Relaxed structures: Hg5Se2Te3

Films of Hg5Se2Te3 with (100) faces were cut to different thicknesses. Each has the bulk's composition, and bare surfaces. Indices refer to the conventional cell of the ordered crystal (Imm2). On the cubic axes of the simpler crystal in which Se and Te aren't told apart, (100) is of the type {110}. The in-plane lattice was held at the bulk's, and all atoms relaxed.

The (100) surface of Hg5Se2Te3 (Imm2), 4.6 Å film, relaxed in PBE (VASP):
20
Lattice="6.4803 0 0 0 23.0113 0 0 0 15.3035" pbc="T T F"
Te 4.61 0 6.029
Te 4.644 4.692 6.142
Te 4.644 18.319 6.142
Se 4.637 9.28 6.524
Se 4.637 13.731 6.524
Hg 3.414 2.338 7.094
Hg 3.414 20.674 7.094
Hg 3.5 7.001 7.331
Hg 3.5 16.01 7.331
Hg 3.501 11.506 7.492
Hg 0.261 0 7.812
Hg 0.26 4.505 7.973
Hg 0.26 18.507 7.973
Hg 0.174 9.168 8.21
Hg 0.174 13.843 8.21
Se 1.397 2.225 8.779
Se 1.397 20.786 8.779
Te 1.403 6.813 9.161
Te 1.403 16.198 9.161
Te 1.369 11.506 9.274

The (100) surface of Hg5Se2Te3 (Imm2), 6.9 Å film, relaxed in PBE (VASP):
30
Lattice="6.4803 0 0 0 23.0113 0 0 0 17.607" pbc="T T F"
Te 4.788 0 6.295
Te 4.854 4.607 6.27
Te 4.854 18.404 6.27
Se 4.876 9.26 6.41
Se 4.876 13.752 6.41
Hg 3.387 2.337 7.034
Hg 3.587 7.02 6.963
Hg 3.6 11.506 6.987
Hg 3.587 15.991 6.963
Hg 3.387 20.675 7.034
Hg 6.143 0 8.804
Se 1.378 2.264 8.804
Hg 6.192 4.516 8.804
Te 1.435 6.893 8.804
Hg 6.162 9.191 8.804
Te 1.434 11.506 8.804
Hg 6.162 13.821 8.804
Te 1.435 16.119 8.804
Hg 6.192 18.495 8.804
Se 1.378 20.747 8.804
Hg 3.387 2.337 10.573
Hg 3.587 7.02 10.644
Hg 3.6 11.506 10.62
Hg 3.587 15.991 10.644
Hg 3.387 20.675 10.573
Se 4.876 9.26 11.197
Se 4.876 13.752 11.197
Te 4.788 0 11.312
Te 4.854 4.607 11.337
Te 4.854 18.404 11.337

The (100) surface of Hg5Se2Te3 (Imm2), 9.2 Å film, relaxed in PBE (VASP):
40
Lattice="6.4803 0 0 0 23.0113 0 0 0 19.9106" pbc="T T F"
Te 4.692 0 6.101
Te 4.73 4.654 6.14
Te 4.73 18.357 6.14
Se 4.712 9.289 6.431
Se 4.712 13.722 6.431
Hg 3.434 2.336 7.103
Hg 3.434 20.675 7.103
Hg 3.549 7.01 7.174
Hg 3.549 16.002 7.174
Hg 3.514 11.506 7.32
Hg 0.093 0 8.173
Hg 0.072 4.463 8.267
Hg 0.072 18.548 8.267
Hg 6.466 9.173 8.399
Hg 6.466 13.838 8.399
Se 1.475 2.242 8.878
Se 1.475 20.77 8.878
Te 1.477 6.858 9.048
Te 1.477 16.154 9.048
Te 1.434 11.506 9.163
Te 4.674 0 10.748
Te 4.717 4.648 10.862
Te 4.717 18.363 10.862
Se 4.715 9.264 11.032
Se 4.715 13.747 11.032
Hg 3.226 2.333 11.511
Hg 3.226 20.679 11.511
Hg 3.312 7.043 11.644
Hg 3.312 15.969 11.644
Hg 3.333 11.506 11.738
Hg 0.274 0 12.59
Hg 0.308 4.496 12.737
Hg 0.308 18.515 12.737
Hg 0.194 9.169 12.807
Hg 0.194 13.842 12.807
Se 1.472 2.216 13.479
Se 1.472 20.795 13.479
Te 1.49 6.852 13.77
Te 1.452 11.506 13.81
Te 1.49 16.16 13.77
